Relaxed structures: RbBr

Films of RbBr with (110) faces were cut to different thicknesses. Each has the bulk's composition, and bare surfaces. The in-plane lattice was held at the bulk's, and all atoms relaxed.

The (110) surface of RbBr (Fm-3m), 4.8 Å film, relaxed in PBEsol (VASP):
4
Lattice="4.8419 0 0 0 6.8475 0 0 0 15.4192" pbc="T T F"
Br 2.421 0 6.562
Rb 2.421 3.424 6.683
Rb 0 0 8.736
Br 0 3.424 8.857

The (110) surface of RbBr (Fm-3m), 9.7 Å film, relaxed in PBEsol (VASP):
8
Lattice="4.8419 0 0 0 6.8475 0 0 0 20.2575" pbc="T T F"
Br 2.421 0 6.546
Rb 2.421 3.424 6.631
Rb 0 0 8.842
Br 0 3.424 8.898
Br 2.421 0 11.36
Rb 2.421 3.424 11.415
Rb 0 0 13.627
Br 0 3.424 13.711

The (110) surface of RbBr (Fm-3m), 14.5 Å film, relaxed in PBEsol (VASP):
12
Lattice="4.8419 0 0 0 6.8475 0 0 0 25.0959" pbc="T T F"
Br 2.421 0 6.541
Rb 2.421 3.424 6.619
Rb 0 0 8.854
Br 0 3.424 8.896
Br 2.421 0 11.337
Rb 2.421 3.424 11.364
Rb 0 0 13.732
Br 0 3.424 13.759
Br 2.421 0 16.2
Rb 2.421 3.424 16.242
Rb 0 0 18.476
Br 0 3.424 18.555

The (110) surface of RbBr (Fm-3m), 19.4 Å film, relaxed in PBEsol (VASP):
16
Lattice="4.8419 0 0 0 6.8475 0 0 0 29.9343" pbc="T T F"
Br 2.421 0 6.537
Rb 2.421 3.424 6.613
Rb 0 0 8.852
Br 0 3.424 8.89
Br 2.421 0 11.332
Rb 2.421 3.424 11.353
Rb 0 0 13.743
Br 0 3.424 13.757
Br 2.421 0 16.177
Rb 2.421 3.424 16.191
Rb 0 0 18.582
Br 0 3.424 18.602
Br 2.421 0 21.045
Rb 2.421 3.424 21.083
Rb 0 0 23.322
Br 0 3.424 23.397
